Relaxed structures: NiSe

In NiSe, every Se atom was replaced by S or Te. Each began in the structure of NiSe, and the atoms and the lattice relaxed within its symmetry.

NiSe (R3m), relaxed in optB86b-vdW (VASP):
{"group": "R3m", "cell": {"a": 9.948, "c": 3.327}, "sites": [["Ni", "9b", 0.0854, 0.1708, 0.9064], ["Se", "9b", 0.2199, 0.4398, 0.0563]]}

NiS (R3m), relaxed in optB86b-vdW (VASP):
{"group": "R3m", "cell": {"a": 9.509, "c": 3.13}, "sites": [["Ni", "9b", 0.0879, 0.1759, 0.9086], ["S", "9b", 0.2209, 0.4418, 0.0541]]}

NiTe (R3m), relaxed in PBEsol (GPAW):
{"group": "R3m", "cell": {"a": 10.312, "c": 3.591}, "sites": [["Ni", "9b", 0.0827, 0.1655, 0.9043], ["Te", "9b", 0.2191, 0.4382, 0.0584]]}

NiTe (R3m), relaxed in optB86b-vdW (VASP):
{"group": "R3m", "cell": {"a": 10.453, "c": 3.633}, "sites": [["Ni", "9b", 0.0824, 0.1648, 0.9044], ["Te", "9b", 0.219, 0.438, 0.0582]]}

NiTe (R3m), relaxed in LDA (CP2K):
{"group": "R3m", "cell": {"a": 10.273, "c": 3.608}, "sites": [["Ni", "9b", 0.0813, 0.1627, 0.9043], ["Te", "9b", 0.2186, 0.4372, 0.0584]]}

NiS (R3m), held on the lattice of NiSe, relaxed in PBEsol (GPAW):
{"group": "R3m", "cell": {"a": 9.839, "c": 3.291}, "sites": [["Ni", "9b", 0.087, 0.1741, 0.9185], ["S", "9b", 0.2208, 0.1104, 0.3775]]}

NiS (R3m), held on the lattice of NiSe, relaxed in optB86b-vdW (VASP):
{"group": "R3m", "cell": {"a": 9.948, "c": 3.327}, "sites": [["Ni", "9b", 0.0867, 0.1734, 0.9187], ["S", "9b", 0.2208, 0.1104, 0.3773]]}

NiS (R3m), held on the lattice of NiSe, relaxed in r2SCAN (VASP):
{"group": "R3m", "cell": {"a": 9.942, "c": 3.317}, "sites": [["Ni", "9b", 0.0859, 0.1719, 0.9183], ["S", "9b", 0.2195, 0.1098, 0.3777]]}

NiS (R3m), held on the lattice of NiSe, relaxed in LDA (CP2K):
{"group": "R3m", "cell": {"a": 9.721, "c": 3.279}, "sites": [["Ni", "9b", 0.0862, 0.1724, 0.9188], ["S", "9b", 0.2217, 0.1108, 0.3772]]}
